Relaxed structures: Cs4ZnCl6

A uniaxial stress strained Cs4ZnCl6 along [001]. Positive strain is tensile. Indices refer to the conventional cell of the ordered crystal (Im-3m). The atoms and the rest of the lattice relaxed, so that the only stress is the imposed one.

Cs4ZnCl6 (Im-3m), -3% uniaxial strain along [001], relaxed in PBEsol (GPAW):
{"group": "I4/mmm", "cell": {"a": 9.679, "c": 9.299}, "sites": [["Cl", "4e", 0, 0, 0.2651], ["Cl", "8i", 0, 0.2607, 0], ["Cs", "8f", 0.25, 0.25, 0.25], ["Zn", "2a", 0, 0, 0]]}

Cs4ZnCl6 (Im-3m), -1.5% uniaxial strain along [001], relaxed in PBEsol (GPAW):
{"group": "I4/mmm", "cell": {"a": 9.631, "c": 9.443}, "sites": [["Cl", "4e", 0, 0, 0.2631], ["Cl", "8i", 0, 0.2609, 0], ["Cs", "8f", 0.25, 0.25, 0.25], ["Zn", "2a", 0, 0, 0]]}

Cs4ZnCl6 (Im-3m), +1.5% uniaxial strain along [001], relaxed in PBEsol (GPAW):
{"group": "I4/mmm", "cell": {"a": 9.547, "c": 9.731}, "sites": [["Cl", "4e", 0, 0, 0.2593], ["Cl", "8i", 0, 0.2613, 0], ["Cs", "8f", 0.25, 0.25, 0.25], ["Zn", "2a", 0, 0, 0]]}

Cs4ZnCl6 (Im-3m), +3% uniaxial strain along [001], relaxed in PBEsol (GPAW):
{"group": "I4/mmm", "cell": {"a": 9.511, "c": 9.875}, "sites": [["Cl", "4e", 0, 0, 0.2575], ["Cl", "8i", 0, 0.2614, 0], ["Cs", "8f", 0.25, 0.25, 0.25], ["Zn", "2a", 0, 0, 0]]}

Cs4ZnCl6 (Im-3m), +3% uniaxial strain along [001], other dimensions held, relaxed in PBEsol (GPAW):
{"group": "I4/mmm", "cell": {"a": 9.587, "c": 9.875}, "sites": [["Cl", "4e", 0, 0, 0.2568], ["Cl", "8i", 0, 0.2599, 0], ["Cs", "8f", 0.25, 0.25, 0.25], ["Zn", "2a", 0, 0, 0]]}
